Relaxed structures: BaSr2Ti3O9

In BaSr2Ti3O9, every Sr atom was replaced by Ca or Pb. Each began in the structure of BaSr2Ti3O9, and the atoms and the lattice relaxed within its symmetry.

BaCa2Ti3O9 (Cmmm), held on the lattice of BaSr2Ti3O9, relaxed in PBEsol (VASP):
{"group": "Cmmm", "cell": {"a": 5.557, "b": 16.646, "c": 3.924}, "sites": [["Ba", "2a", 0, 0, 0], ["Ca", "4i", 0, 0.3312, 0], ["O", "2b", 0, 0.5, 0], ["O", "4f", 0.25, 0.25, 0.5], ["O", "4i", 0, 0.173, 0], ["O", "8q", 0.2445, 0.4138, 0.5], ["Ti", "2c", 0, 0.5, 0.5], ["Ti", "4j", 0, 0.1691, 0.5]]}
